Relaxed structures: MoSi3C4

In MoSi3C4, every Mo atom was replaced by Nb or Ta. Each began in the structure of MoSi3C4, and the atoms and the lattice relaxed within its symmetry.

TaSi3C4 (P3m1), relaxed in r2SCAN:
{"group": "P3m1", "cell": {"a": 3.137, "c": 10.605}, "sites": [["C", "1a", 0, 0, 0.5225], ["C", "1a", 0, 0, 0.9944], ["C", "1b", "1/3", "2/3", 0.2308], ["C", "1c", "2/3", "1/3", 0.7572], ["Si", "1a", 0, 0, 0.1749], ["Si", "1a", 0, 0, 0.7006], ["Si", "1c", "2/3", "1/3", 0.9374], ["Ta", "1b", "1/3", "2/3", 0.4341]]}
